Relaxed structures: MgNi2Sb

In MgNi2Sb, one Ni atom in 16 was replaced by Mn, Pd or Ag. All runs used one cell of 32 atoms, in which the atoms and the lattice relaxed.

MgNi2Sb (Fm-3m), relaxed in HISS:
{"group": "Fm-3m", "cell": {"a": 6.074}, "sites": [["Mg", "4a", 0, 0, 0], ["Ni", "8c", 0.25, 0.25, 0.25], ["Sb", "4b", 0, 0, 0.5]]}

MgNi2Sb (Fm-3m), relaxed in HSE06:
{"group": "Fm-3m", "cell": {"a": 6.104}, "sites": [["Mg", "4a", 0, 0, 0], ["Ni", "8c", 0.25, 0.25, 0.25], ["Sb", "4b", 0, 0, 0.5]]}

Mn substituting for Ni in MgNi2Sb (Fm-3m), 1 in 16, spin-polarized, relaxed in r2SCAN:
{"group": "F-43m", "cell": {"a": 12.278}, "sites": [["Mg", "16e", 0.124, 0.124, 0.624], ["Mg", "16e", 0.1287, 0.1287, 0.1287], ["Mn", "4a", 0, 0, 0], ["Ni", "4b", 0, 0, 0.5], ["Ni", "4c", 0.25, 0.25, 0.25], ["Ni", "4d", 0.25, 0.25, 0.75], ["Ni", "24f", 0, 0, 0.245], ["Ni", "24g", 0.0004, 0.25, 0.25], ["Sb", "16e", 0.1243, 0.1243, 0.3757], ["Sb", "16e", 0.1272, 0.1272, 0.8728]]}

Mn substituting for Ni in MgNi2Sb (Fm-3m), 1 in 16, spin-polarized, relaxed in PBEsol:
{"group": "F-43m", "cell": {"a": 12.216}, "sites": [["Mg", "16e", 0.1244, 0.1244, 0.6244], ["Mg", "16e", 0.1277, 0.1277, 0.1277], ["Mn", "4a", 0, 0, 0], ["Ni", "4b", 0, 0, 0.5], ["Ni", "4c", 0.25, 0.25, 0.25], ["Ni", "4d", 0.25, 0.25, 0.75], ["Ni", "24f", 0, 0, 0.2471], ["Ni", "24g", 0.0007, 0.25, 0.75], ["Sb", "16e", 0.1245, 0.1245, 0.3755], ["Sb", "16e", 0.1254, 0.1254, 0.8746]]}

Mn substituting for Ni in MgNi2Sb (Fm-3m), 1 in 16, spin-polarized, relaxed in r2SCAN+rVV10:
{"group": "F-43m", "cell": {"a": 12.233}, "sites": [["Mg", "16e", 0.1241, 0.1241, 0.6241], ["Mg", "16e", 0.1286, 0.1286, 0.1286], ["Mn", "4a", 0, 0, 0], ["Ni", "4b", 0, 0, 0.5], ["Ni", "4c", 0.25, 0.25, 0.25], ["Ni", "4d", 0.25, 0.25, 0.75], ["Ni", "24f", 0, 0, 0.2454], ["Ni", "24g", 0.0003, 0.25, 0.25], ["Sb", "16e", 0.1243, 0.1243, 0.3757], ["Sb", "16e", 0.1271, 0.1271, 0.8729]]}

Mn substituting for Ni in MgNi2Sb (Fm-3m), 1 in 16, spin-polarized, relaxed in HISS:
{"group": "F-43m", "cell": {"a": 12.232}, "sites": [["Mg", "16e", 0.1237, 0.1237, 0.6237], ["Mg", "16e", 0.1304, 0.1304, 0.1304], ["Mn", "4a", 0, 0, 0], ["Ni", "4b", 0, 0, 0.5], ["Ni", "4c", 0.25, 0.25, 0.25], ["Ni", "4d", 0.25, 0.25, 0.75], ["Ni", "24f", 0, 0, 0.2422], ["Ni", "24g", 0.0006, 0.25, 0.25], ["Sb", "16e", 0.1241, 0.1241, 0.3759], ["Sb", "16e", 0.1288, 0.1288, 0.8712]]}

Mn substituting for Ni in MgNi2Sb (Fm-3m), 1 in 16, spin-polarized, relaxed in HSE06:
{"group": "F-43m", "cell": {"a": 12.283}, "sites": [["Mg", "16e", 0.1237, 0.1237, 0.6237], ["Mg", "16e", 0.1299, 0.1299, 0.1299], ["Mn", "4a", 0, 0, 0], ["Ni", "4b", 0, 0, 0.5], ["Ni", "4c", 0.25, 0.25, 0.25], ["Ni", "4d", 0.25, 0.25, 0.75], ["Ni", "24f", 0, 0, 0.2424], ["Ni", "24g", 0.0006, 0.25, 0.25], ["Sb", "16e", 0.1241, 0.1241, 0.3759], ["Sb", "16e", 0.1285, 0.1285, 0.8715]]}

Pd substituting for Ni in MgNi2Sb (Fm-3m), 1 in 16, relaxed in r2SCAN:
{"group": "F-43m", "cell": {"a": 12.279}, "sites": [["Mg", "16e", 0.1243, 0.1243, 0.6243], ["Mg", "16e", 0.1261, 0.1261, 0.1261], ["Ni", "4b", 0, 0, 0.5], ["Ni", "4c", 0.25, 0.25, 0.25], ["Ni", "4d", 0.25, 0.25, 0.75], ["Ni", "24f", 0, 0, 0.2503], ["Ni", "24g", 0.0006, 0.25, 0.25], ["Pd", "4a", 0, 0, 0], ["Sb", "16e", 0.1249, 0.1249, 0.3751], ["Sb", "16e", 0.1284, 0.1284, 0.8716]]}

Pd substituting for Ni in MgNi2Sb (Fm-3m), 1 in 16, relaxed in PBEsol:
{"group": "F-43m", "cell": {"a": 12.244}, "sites": [["Mg", "16e", 0.1243, 0.1243, 0.6243], ["Mg", "16e", 0.1262, 0.1262, 0.1262], ["Ni", "4b", 0, 0, 0.5], ["Ni", "4c", 0.25, 0.25, 0.25], ["Ni", "4d", 0.25, 0.25, 0.75], ["Ni", "24f", 0, 0, 0.25], ["Ni", "24g", 0.0005, 0.25, 0.25], ["Pd", "4a", 0, 0, 0], ["Sb", "16e", 0.1249, 0.1249, 0.3751], ["Sb", "16e", 0.1283, 0.1283, 0.8717]]}

Pd substituting for Ni in MgNi2Sb (Fm-3m), 1 in 16, relaxed in r2SCAN+rVV10:
{"group": "F-43m", "cell": {"a": 12.235}, "sites": [["Mg", "16e", 0.1243, 0.1243, 0.6243], ["Mg", "16e", 0.1262, 0.1262, 0.1262], ["Ni", "4b", 0, 0, 0.5], ["Ni", "4c", 0.25, 0.25, 0.25], ["Ni", "4d", 0.25, 0.25, 0.75], ["Ni", "24f", 0, 0, 0.2502], ["Ni", "24g", 0.0006, 0.25, 0.25], ["Pd", "4a", 0, 0, 0], ["Sb", "16e", 0.1249, 0.1249, 0.3751], ["Sb", "16e", 0.1284, 0.1284, 0.8716]]}

Pd substituting for Ni in MgNi2Sb (Fm-3m), 1 in 16, relaxed in HISS:
{"group": "F-43m", "cell": {"a": 12.204}, "sites": [["Mg", "16e", 0.1241, 0.1241, 0.6241], ["Mg", "16e", 0.1265, 0.1265, 0.1265], ["Ni", "4b", 0, 0, 0.5], ["Ni", "4c", 0.25, 0.25, 0.25], ["Ni", "4d", 0.25, 0.25, 0.75], ["Ni", "24f", 0, 0, 0.2499], ["Ni", "24g", 0.0001, 0.25, 0.25], ["Pd", "4a", 0, 0, 0], ["Sb", "16e", 0.125, 0.125, 0.375], ["Sb", "16e", 0.1285, 0.1285, 0.8715]]}

Pd substituting for Ni in MgNi2Sb (Fm-3m), 1 in 16, relaxed in HSE06:
{"group": "F-43m", "cell": {"a": 12.262}, "sites": [["Mg", "16e", 0.1241, 0.1241, 0.6241], ["Mg", "16e", 0.1263, 0.1263, 0.1263], ["Ni", "4b", 0, 0, 0.5], ["Ni", "4c", 0.25, 0.25, 0.25], ["Ni", "4d", 0.25, 0.25, 0.75], ["Ni", "24f", 0, 0, 0.2499], ["Ni", "24g", 0.0003, 0.25, 0.25], ["Pd", "4a", 0, 0, 0], ["Sb", "16e", 0.125, 0.125, 0.375], ["Sb", "16e", 0.1285, 0.1285, 0.8715]]}

Ag substituting for Ni in MgNi2Sb (Fm-3m), 1 in 16, relaxed in r2SCAN:
{"group": "F-43m", "cell": {"a": 12.319}, "sites": [["Ag", "4a", 0, 0, 0], ["Mg", "16e", 0.1237, 0.1237, 0.6237], ["Mg", "16e", 0.1281, 0.1281, 0.1281], ["Ni", "4b", 0, 0, 0.5], ["Ni", "4c", 0.25, 0.25, 0.25], ["Ni", "4d", 0.25, 0.25, 0.75], ["Ni", "24f", 0, 0, 0.2492], ["Ni", "24g", 0.0011, 0.25, 0.25], ["Sb", "16e", 0.1246, 0.1246, 0.3754], ["Sb", "16e", 0.13, 0.13, 0.87]]}

Ag substituting for Ni in MgNi2Sb (Fm-3m), 1 in 16, relaxed in PBEsol:
{"group": "F-43m", "cell": {"a": 12.283}, "sites": [["Ag", "4a", 0, 0, 0], ["Mg", "16e", 0.1237, 0.1237, 0.6237], ["Mg", "16e", 0.1279, 0.1279, 0.1279], ["Ni", "4b", 0, 0, 0.5], ["Ni", "4c", 0.25, 0.25, 0.25], ["Ni", "4d", 0.25, 0.25, 0.75], ["Ni", "24f", 0, 0, 0.2491], ["Ni", "24g", 0.001, 0.25, 0.25], ["Sb", "16e", 0.1246, 0.1246, 0.3754], ["Sb", "16e", 0.1299, 0.1299, 0.8701]]}

Ag substituting for Ni in MgNi2Sb (Fm-3m), 1 in 16, relaxed in r2SCAN+rVV10:
{"group": "F-43m", "cell": {"a": 12.273}, "sites": [["Ag", "4a", 0, 0, 0], ["Mg", "16e", 0.1237, 0.1237, 0.6237], ["Mg", "16e", 0.128, 0.128, 0.128], ["Ni", "4b", 0, 0, 0.5], ["Ni", "4c", 0.25, 0.25, 0.25], ["Ni", "4d", 0.25, 0.25, 0.75], ["Ni", "24f", 0, 0, 0.2491], ["Ni", "24g", 0.0011, 0.25, 0.25], ["Sb", "16e", 0.1246, 0.1246, 0.3754], ["Sb", "16e", 0.13, 0.13, 0.87]]}

Ag substituting for Ni in MgNi2Sb (Fm-3m), 1 in 16, relaxed in HISS:
{"group": "F-43m", "cell": {"a": 12.245}, "sites": [["Ag", "4a", 0, 0, 0], ["Mg", "16e", 0.1236, 0.1236, 0.6236], ["Mg", "16e", 0.1287, 0.1287, 0.1287], ["Ni", "4b", 0, 0, 0.5], ["Ni", "4c", 0.25, 0.25, 0.25], ["Ni", "4d", 0.25, 0.25, 0.75], ["Ni", "24f", 0, 0, 0.2484], ["Ni", "24g", 0.0006, 0.25, 0.25], ["Sb", "16e", 0.1246, 0.1246, 0.3754], ["Sb", "16e", 0.1301, 0.1301, 0.8699]]}

Ag substituting for Ni in MgNi2Sb (Fm-3m), 1 in 16, relaxed in HSE06:
{"group": "F-43m", "cell": {"a": 12.304}, "sites": [["Ag", "4a", 0, 0, 0], ["Mg", "16e", 0.1236, 0.1236, 0.6236], ["Mg", "16e", 0.1285, 0.1285, 0.1285], ["Ni", "4b", 0, 0, 0.5], ["Ni", "4c", 0.25, 0.25, 0.25], ["Ni", "4d", 0.25, 0.25, 0.75], ["Ni", "24f", 0, 0, 0.2485], ["Ni", "24g", 0.0007, 0.25, 0.25], ["Sb", "16e", 0.1246, 0.1246, 0.3754], ["Sb", "16e", 0.1301, 0.1301, 0.8699]]}
